Crystal record: GaB5Sb3As3 (Cm)

GaB5Sb3As3 was built from GaB5As6 (Cm; itself made from BAs by substitution) by replacing 50% of the As by Sb in an ordered pattern.

We optimised the atoms and lattice with plane-wave r2SCAN in our DFT code, keeping the symmetry. For comparison we relaxed it with PBE (our DFT code) and the machine-learned potential MACE-MPA-0.

Computing times, on virtual CPUs of a shared Intel Xeon (Granite Rapids) server
Method | k-points | One run
r2SCAN (our DFT code) | 10×10×4 | 2.5 min on 6 CPUs
r2SCAN (VASP) | 10×10×4 | not given
PBE (our DFT code) | 10×10×4 | 4.8 min on 2 CPUs
r2SCAN+D3(BJ)-ATM (our DFT code) | 10×10×4 | 4 min on 2 CPUs
MACE-MPA-0 | n/a | under 1 s on 1 CPU
One run is the wall time to compute the 12-atom cell from scratch, at fixed geometry with those k-points, plus any analysis of its bands, orbitals and charges, which differs between methods.

The density of states is a broadened average over interpolated bands, and can be 20% or more from the value at the Fermi level itself.

The crystal is monoclinic, Cm (No. 8), with a = 13.731 Å, b = 3.617 Å, c = 8.692 Å, β = 106.2°. Its sites are B 2a (0.7541, 0, 0.896), 2a (0.1407, 0, 0.172), 2a (0.0884, 0, 0.579), 2a (0.4969, 0, 0.864), 2a (0.4439, 0, 0.232); Ga 2a (0.8304, 0, 0.503); Sb 2a (0.8960, 0, 0.802), 2a (0.2744, 0, 0.059), 2a (0.2030, 0, 0.437); As 2a (0.6057, 0, 0.726), 2a (0.5573, 0, 0.106), 2a (0.9593, 0, 0.374).

At 0 K, MACE-MPA-0 finds no imaginary vibration in a supercell of 24 atoms. In r2SCAN it is unstable against its elements.

Method | Formation energy (eV/atom) | Volume per atom (Å³) | Bulk modulus (GPa) | Density of states within 0.4 eV of E_F (states/eV per atom)
r2SCAN | 0.214 | 17.27 | n/a | 0.05
PBE | 0.278 | 17.55 | n/a | 0.08
MACE-MPA-0 | 0.259 | 17.51 | 102 | n/a

It has no band gap in r2SCAN.